Relaxed structures: NiAuAgIn2

Films of NiAuAgIn2 with (11-20) faces were cut to different thicknesses. Each has the bulk's composition, and bare surfaces. Indices refer to the conventional cell of the ordered crystal (P3m1). The in-plane lattice was held at the bulk's, and all atoms relaxed.

The (11-20) surface of NiAuAgIn2 (P3m1), 4.4 Å film, relaxed in r2SCAN:
10
Lattice="5.5314 0 0 0 7.7129 0 0 0 15.2114" pbc="T T F"
Ag 4.695 6.489 6.249
In 3.663 3.715 6.363
Au 5.49 1.484 6.472
In 1.924 6.264 6.638
Ni 0.821 3.902 6.818
Ni 0.821 0.045 8.393
In 1.924 2.407 8.573
Au 5.49 5.34 8.739
In 3.663 7.572 8.848
Ag 4.695 2.632 8.962

The (11-20) surface of NiAuAgIn2 (P3m1), 4.4 Å film, relaxed in PBEsol:
10
Lattice="5.4917 0 0 0 7.6542 0 0 0 15.2114" pbc="T T F"
Ag 4.653 6.423 6.295
In 3.627 3.684 6.376
Au 5.486 1.454 6.472
In 1.9 6.25 6.622
Ni 0.809 3.876 6.789
Ni 0.809 0.049 8.423
In 1.9 2.423 8.589
Au 5.486 5.281 8.739
In 3.627 7.511 8.836
Ag 4.653 2.596 8.916

The (11-20) surface of NiAuAgIn2 (P3m1), 6.6 Å film, relaxed in r2SCAN:
15
Lattice="5.5314 0 0 0 7.7129 0 0 0 17.4229" pbc="T T F"
In 3.486 3.61 6.148
Ag 4.591 6.291 6.324
In 1.825 6.433 6.514
Au 0.147 1.295 6.635
Ni 0.734 3.845 6.627
Ni 1.117 0.089 8.711
In 3.789 0.057 8.711
In 1.844 2.684 8.711
Ag 4.565 2.88 8.711
Au 0.307 5.332 8.711
Au 0.147 1.295 10.788
Ni 0.734 3.845 10.796
In 1.825 6.433 10.909
Ag 4.591 6.291 11.099
In 3.486 3.61 11.275

The (11-20) surface of NiAuAgIn2 (P3m1), 6.6 Å film, relaxed in PBEsol:
15
Lattice="5.4917 0 0 0 7.6542 0 0 0 17.4229" pbc="T T F"
In 3.47 3.586 6.178
Ag 4.569 6.248 6.36
In 1.822 6.393 6.524
Au 0.137 1.289 6.633
Ni 0.729 3.823 6.634
Ni 1.079 0.085 8.711
In 3.754 0.055 8.711
In 1.83 2.648 8.711
Ag 4.539 2.837 8.711
Au 0.295 5.279 8.711
Au 0.137 1.289 10.789
Ni 0.729 3.823 10.789
In 1.822 6.393 10.899
Ag 4.569 6.248 11.062
In 3.47 3.586 11.245

The (11-20) surface of NiAuAgIn2 (P3m1), 8.8 Å film, relaxed in r2SCAN:
20
Lattice="5.5314 0 0 0 7.7129 0 0 0 19.6343" pbc="T T F"
In 3.576 3.567 6.19
In 1.893 6.221 6.537
Ag 4.69 6.236 6.471
Au 5.46 1.393 6.589
Ni 0.778 3.842 6.602
In 3.537 0.168 8.447
Ni 0.854 0.036 8.564
In 1.83 2.664 8.699
Au 0.477 5.192 8.818
Ag 4.562 2.816 8.909
Ag 4.562 6.672 10.725
Au 0.477 1.336 10.816
In 1.83 6.521 10.936
Ni 0.854 3.892 11.071
In 3.537 4.025 11.187
Au 5.46 5.25 13.045
Ni 0.778 7.699 13.033
In 1.893 2.365 13.097
Ag 4.69 2.38 13.164
In 3.576 7.424 13.444

The (11-20) surface of NiAuAgIn2 (P3m1), 8.8 Å film, relaxed in PBEsol:
20
Lattice="5.4917 0 0 0 7.6542 0 0 0 19.6343" pbc="T T F"
In 3.53 3.533 6.225
Ag 4.634 6.18 6.479
Au 5.466 1.347 6.591
Ni 0.757 3.809 6.63
In 1.859 6.212 6.564
In 3.553 0.152 8.489
Ni 0.87 0.055 8.606
In 1.826 2.651 8.726
Au 0.416 5.172 8.813
Ag 4.547 2.78 8.857
Au 0.416 1.345 10.822
Ag 4.547 6.607 10.778
In 1.826 6.478 10.909
Ni 0.87 3.882 11.028
In 3.553 3.979 11.145
Au 5.466 5.174 13.043
Ni 0.757 7.637 13.004
In 1.859 2.385 13.07
Ag 4.634 2.353 13.155
In 3.53 7.36 13.41
